Crystal record: La2YIn3SeS5 (Cm)

La2YIn3SeS5 was derived from La2YIn3Te6 (C2/m) by replacing Te by S, then replacing 16.7% of the S by Se in an ordered pattern.

Structure relaxed by HSE06 in the program VASP. Relaxed separately: r2SCAN (VASP) and the machine-learned potential SevenNet-l3i5.

Computing times, on virtual CPUs of a shared Intel Xeon server
Method | k-points | One run
HSE06 (VASP) | 2×2×2 | 5.8 min on 16 CPUs
r2SCAN (VASP) | 4×4×3 | 3.3 min on 8 CPUs
SevenNet-l3i5 | n/a | under 1 s on 1 CPU
One run is the wall time to compute the 12-atom cell from scratch, at fixed geometry with those k-points, plus any analysis of its bands, orbitals and charges, which differs between methods. Semilocal runs correct the energies, forces and stresses of HSE06 (VASP) for a coarse k-mesh, and a single run's time leaves them out.

The formation energy's elemental references include the S8 molecule. The HSE06 k-mesh is coarse, which can put its gap about 0.05 eV off.

data_La2YIn3SeS5
_symmetry_space_group_name_H-M 'Cm'
_symmetry_Int_Tables_number 8
_cell_length_a 7.255
_cell_length_b 12.515
_cell_length_c 7.877
_cell_angle_alpha 90
_cell_angle_beta 107.62
_cell_angle_gamma 90
loop_
_atom_site_label
_atom_site_fract_x
_atom_site_fract_y
_atom_site_fract_z
Y1 0.9949 0 0.0014
In1 0.5014 0 0.4945
In2 0.4969 0.3295 0.5075
Se1 0.2468 0 0.7703
S1 0.7484 0 0.2053
S2 0.2276 0.1563 0.1997
S3 0.2738 0.3386 0.801
La1 0.006 0.3307 0.006

Band gap (eV): HSE06 gives 1.97, r2SCAN gives 1.60
Formation energy (eV/atom): HSE06 gives −1.548, r2SCAN gives −1.623, SevenNet-l3i5 gives −1.398
Volume per atom (Å³): HSE06 gives 28.40, r2SCAN gives 28.38, SevenNet-l3i5 gives 29.14
Harmonic-mean electron mass (m_e): r2SCAN gives 0.883
Harmonic-mean hole mass (m_e): r2SCAN gives 0.36

In HSE06 the gap is indirect; the valence edge is mainly S p and In s. PBEsol in the program VASP disagrees on the band gap, giving 1.05 eV.